Computed properties of InAl4P3As2 (R3m)

The starting structure is that of AlP (F-43m), with 2/5 of the P replaced by As and 1/5 of the Al replaced by In in one ordered arrangement.

Structure relaxed by PBE in the program VASP. Also run on that structure: r2SCAN+rVV10 (VASP). Relaxed separately: the machine-learned potential PET-OMat-S.

Computing times, on virtual CPUs of a shared server
Method | k-points | One run
PBE (VASP) | 7×7×7 | 2.2 min on 1 CPU
r2SCAN+rVV10 (VASP) | 7×7×7 | 28 min on 1 CPU
PET-OMat-S | n/a | under 1 s on 1 CPU
One run is the wall time to compute the 10-atom cell from scratch, at fixed geometry with those k-points, plus any analysis of its bands, orbitals and charges, which differs between methods.

The formation energy's elemental references include orthorhombic P.

The crystal is trigonal (R3m). Its primitive cell in JSON:
{"lattice_angstrom": [[2.0092, 3.4801, 0.0], [-4.0184, 0.0, 0.0], [0.0, -2.32, 16.4242]], "species": ["Al", "Al", "Al", "Al", "P", "P", "P", "As", "As", "In"], "fractional": [[0.9983, 0.9991, 0.9974], [0.1968, 0.5984, 0.7952], [0.4033, 0.2016, 0.6049], [0.6015, 0.8008, 0.4023], [0.5002, 0.2501, 0.7502], [0.9053, 0.4526, 0.3579], [0.0944, 0.0472, 0.1416], [0.2974, 0.6487, 0.9462], [0.7022, 0.8511, 0.5533], [0.8006, 0.4003, 0.2009]]}

At 0 K, PBE finds no imaginary vibration at the zone centre.

Property | PBE | PET-OMat-S | r2SCAN+rVV10
Band gap (eV) | 1.34 | n/a | 1.59
Formation energy (eV/atom) | −0.476 | −0.474 | n/a
Volume per atom (Å³) | 22.97 | 22.96 | n/a
Bulk modulus (GPa) | 71 | 71 | n/a

In PBE the gap is indirect; the valence edge is mainly P p and As p.